Relaxed structures: WMoSi2C4

One point defect at a time was put into WMoSi2C4: C vacancy (next to 3 Mo and 1 Si); Si vacancy (site 2 of 2). The perfect cell has 32 atoms. Its lattice was held, and the atoms relaxed.

A neutral C vacancy (next to 3 Mo and 1 Si) in WMoSi2C4 (P3m1), 32-atom cell, relaxed in PBEsol (Quantum ESPRESSO):
{"group": "P3m1", "cell": {"a": 6.175, "c": 11.024}, "sites": [["C", "1a", 0, 0, 0.2512], ["C", "1b", "1/3", "2/3", 0.9818], ["C", "1c", "2/3", "1/3", 0.7527], ["C", "3d", 0.0048, 0.5024, 0.2612], ["C", "3d", 0.1676, 0.3352, 0.7512], ["C", "3d", 0.3261, 0.163, 0.5283], ["C", "3d", 0.3318, 0.1659, 0.9814], ["Mo", "1a", 0, 0, 0.4347], ["Mo", "3d", 0.5038, 0.0075, 0.4368], ["Si", "1b", "1/3", "2/3", 0.6914], ["Si", "1c", "2/3", "1/3", 0.9273], ["Si", "3d", 0.1676, 0.3353, 0.9262], ["Si", "3d", 0.3325, 0.1662, 0.6986], ["W", "1b", "1/3", "2/3", 0.1723], ["W", "3d", 0.3424, 0.1712, 0.1728]]}

A neutral Si vacancy (site 2 of 2) in WMoSi2C4 (P3m1), 32-atom cell, relaxed in PBEsol (Quantum ESPRESSO):
{"group": "P3m1", "cell": {"a": 6.175, "c": 11.024}, "sites": [["C", "1a", 0, 0, 0.5165], ["C", "1a", 0, 0, 0.9766], ["C", "1b", "1/3", "2/3", 0.7531], ["C", "1c", "2/3", "1/3", 0.2407], ["C", "3d", 0.0014, 0.5007, 0.9861], ["C", "3d", 0.1603, 0.3205, 0.2605], ["C", "3d", 0.3806, 0.1903, 0.7601], ["C", "3d", 0.5043, 0.0086, 0.5246], ["Mo", "1c", "2/3", "1/3", 0.4233], ["Mo", "3d", 0.1664, 0.3328, 0.4386], ["Si", "1b", "1/3", "2/3", 0.9287], ["Si", "3d", 0.0059, 0.503, 0.6932], ["Si", "3d", 0.3367, 0.1684, 0.9288], ["W", "1a", 0, 0, 0.1687], ["W", "3d", 0.0147, 0.5074, 0.1755]]}
